Relaxed structures: LiSbTe2

The Li and Sb atoms of LiSbTe2 were arranged in different patterns on the sites that they share. All patterns used one cell of 16 atoms with 8 of these sites, and the atoms and the lattice relaxed.

LiSbTe2 (C2/m), relaxed in PBEsol (VASP):
{"group": "C2/m", "cell": {"a": 7.385, "b": 4.263, "c": 6.973, "beta": 90.01}, "sites": [["Li", "2a", 0, 0, 0], ["Sb", "2c", 0, 0, 0.5], ["Te", "4i", 0.1667, 0.5, 0.7624]]}

LiSbTe2 (Pnnm), relaxed in PBEsol (VASP):
{"group": "Pnnm", "cell": {"a": 7.144, "b": 7.423, "c": 4.208}, "sites": [["Li", "2a", 0, 0, 0], ["Sb", "2d", 0, 0.5, 0.5], ["Te", "4g", 0.2481, 0.3281, 0]]}

LiSbTe2 (Pmma), relaxed in PBEsol (VASP):
{"group": "Pmma", "cell": {"a": 7.149, "b": 4.328, "c": 7.089}, "sites": [["Li", "2a", 0, 0, 0], ["Sb", "2d", 0, 0.5, 0.5], ["Te", "2e", 0.25, 0, 0.3288], ["Te", "2f", 0.25, 0.5, 0.8503]]}
